Cu2NiSn (Pmmn)

This crystal was modelled from Ag2NiSn (Pmmn; itself made from Ag3Sn by substitution) by replacing Ag by Cu.

Structure relaxed by PBEsol in the program VASP. Relaxed separately: the machine-learned potential SevenNet-0.

Computing times, on virtual CPUs of a shared server
Method | k-points | One run
PBEsol (VASP) | 8×7×7 | 2.3 min on 2 CPUs
TPSS (VASP) | 8×7×7 | 4.3 min on 6 CPUs
SevenNet-0 | n/a | under 1 s on 1 CPU
One run is the wall time to compute the 8-atom cell from scratch, at fixed geometry with those k-points, plus any analysis of its bands, orbitals and charges, which differs between methods.

The density of states is a broadened average over interpolated bands, and can be 20% or more from the value at the Fermi level itself. The properties listed below are for a state with no moment on Ni.

The crystal is orthorhombic (Pmmn). Its primitive cell in JSON:
{"lattice_angstrom": [[4.2757, 0.0, 0.0], [0.0, 5.2303, 0.0], [0.0, 0.0, 4.7439]], "species": ["Ni", "Ni", "Cu", "Cu", "Cu", "Cu", "Sn", "Sn"], "fractional": [[0.5, 0.0, 0.6701], [0.0, 0.5, 0.3299], [0.0, 0.2511, 0.8538], [0.5, 0.2489, 0.1462], [0.0, 0.7489, 0.8538], [0.5, 0.7511, 0.1462], [0.0, 0.0, 0.3527], [0.5, 0.5, 0.6473]]}

At 0 K, SevenNet-0 finds no imaginary vibration in a supercell of 64 atoms.

Method | Formation energy (eV/atom) | Volume per atom (Å³) | Bulk modulus (GPa) | Density of states at E_F (states/eV per atom)
PBEsol | −0.095 | 13.26 | n/a | 0.40
SevenNet-0 | −0.068 | 13.71 | 132 | n/a

It has no band gap in PBEsol, and the states at the Fermi level are mainly Ni d and Cu d.

A sample of this composition has been made, with a cell that fits Fm-3m (Schmetterer et al., 2014).